Computed properties of HfNbSi2O8 (I-4m2)

HfNbSi2O8 was derived from HfZrSi2O8 (I-4m2; itself made from HfSiO4 by substitution) by replacing Zr by Nb.

How was it computed?
The geometry is from PBE (VASP, 520 eV cutoff) under symmetry constraints. Values from the machine-learned potential MACE-MPA-0 follow a separate relaxation.

Computing times, on virtual CPUs of a shared server
Method | k-points | One run
PBE (VASP) | 7×7×7 | 2.7 min on 1 CPU
MACE-MPA-0 | n/a | under 1 s on 1 CPU
One run is the wall time to compute the 12-atom cell from scratch, at fixed geometry with those k-points, plus any analysis of its bands, orbitals and charges, which differs between methods.

The density of states is a broadened average over interpolated bands, and can be 20% or more from the value at the Fermi level itself. The orbitals' densities at the program's own Fermi level add up to more than the PBE density of states. Two such values in three are over 10% too low, and some by half.

Where are the atoms?
data_HfNbSi2O8
_symmetry_space_group_name_H-M 'I-4m2'
_symmetry_Int_Tables_number 119
_cell_length_a 6.626
_cell_length_b 6.626
_cell_length_c 5.96
_cell_angle_alpha 90
_cell_angle_beta 90
_cell_angle_gamma 90
loop_
_atom_site_label
_atom_site_fract_x
_atom_site_fract_y
_atom_site_fract_z
O1 0 0.1834 0.3158
O2 0.3182 0 0.0639
Si1 0.5 0 0.25
Si2 0 0 0.5
Nb1 0 0.5 0.25
Hf1 0 0 0

What does the calculation predict?
Property | PBE | MACE-MPA-0
Formation energy (eV/atom) | −2.846 | −3.028
Volume per atom (Å³) | 10.90 | 10.98
Bulk modulus (GPa) | n/a | 204
Density of states within 0.4 eV of E_F (states/eV per atom) | 0.23 | n/a
Highest phonon at Γ (cm⁻¹) | 1005 | 956

It has no band gap in PBE, and the states at the Fermi level are mainly Nb d.

What is known of its stability?
At 0 K, PBE finds no imaginary vibration at the zone centre.